Crystal record: ZrVSn (P4/nmm)

ZrVSn was built from ZrTiSn (P4/nmm) by replacing Ti by V.

Method
The geometry is from r2SCAN (our DFT code, 500 eV cutoff) under symmetry constraints. Values from PBEsol (our DFT code) follow a separate relaxation.

Computing times, on virtual CPUs of a shared AMD EPYC server
Method | k-points | One run
r2SCAN (our DFT code) | 10×10×5 | 48 s on 1 CPU
PBEsol (our DFT code) | 10×10×5 | 33 s on 1 CPU
SCAN (GPAW) | 10×10×5 | not given
HSE06 (our DFT code) | 8×8×4 | 67 s on 4 CPUs
HISS (our DFT code) | 8×8×4 | 92 s on 4 CPUs
PBEsol+DMFT (w2dynamics) | 10×10×6 | not given
One run is the wall time to compute the 6-atom cell from scratch, at fixed geometry with those k-points, plus any analysis of its bands, orbitals and charges, which differs between methods. DMFT's k-points and times are for primitive cells, which can have fewer atoms, and one run covers its bands and all the iterations of its loop.

The plasma energy is the unscreened one, from the bands' slopes on the Fermi surface, which was sampled on a fine grid of its own, and not on the k-mesh. It is not the plasmon's energy, which is shifted by transitions between bands. Among metals that have been measured, Drude fits to optical data mostly come within 10% of such values for simple and noble metals. They are up to about 40% lower for transition metals and their compounds, and lower still for strongly correlated ones. The mean over directions is a root mean square, and can be far from the value in any one direction: here the values in the basal plane and along c differ by a factor of up to 1.6. The product ρλ of resistivity and mean free path follows from the Fermi surface alone, which was sampled on a fine grid of its own, and not on the k-mesh. It assumes one mean free path λ for all electrons, and gives neither ρ nor λ by itself. The smaller it is, the less resistivity a thin film's or wire's surfaces add. As a guide to real films it is rough: among metals that have been measured, fits to resistivity against thickness match it for some, and are larger for most, at times tenfold. The mean over directions is a harmonic one, and can be far from the value in any one direction: here the values in the basal plane and along c differ by a factor of up to 2.1.

Properties
Property | r2SCAN | PBEsol
Formation energy (eV/atom) | −0.352 | −0.346
Volume per atom (Å³) | 19.53 | 19.01
Drude plasma energy (mean over directions), in eV | 3.40 | 3.35
Resistivity times mean free path, ρλ (mean over directions), in 10⁻¹⁶ Ω m² | 18.5 | 18.0

It has no band gap in r2SCAN, and the states at the Fermi level are mainly V d and Zr d. It has none in HSE06 or HISS either. Dynamical mean-field theory (PBEsol+DMFT in w2dynamics; U = 4.9 eV and J = 0.64 eV on V d) describes the paramagnet at 600 K. Such results depend on U and J. The paramagnet is a Fermi liquid. It has a mass enhancement of 1.3 and no large unscreened d moment.

Stability
At 0 K, PBEsol finds almost no stiffness against one strain.

Structure
The crystal is tetragonal (P4/nmm). Its primitive cell in POSCAR format:
ZrVSn
1.0
3.8925 0 0
0 3.8925 0
0 0 7.7331
V Zr Sn
2 2 2
Direct
0 0 0
0.5 0.5 0
0.5 0 0.3643
0 0.5 0.6357
0.5 0 0.7511
0 0.5 0.2489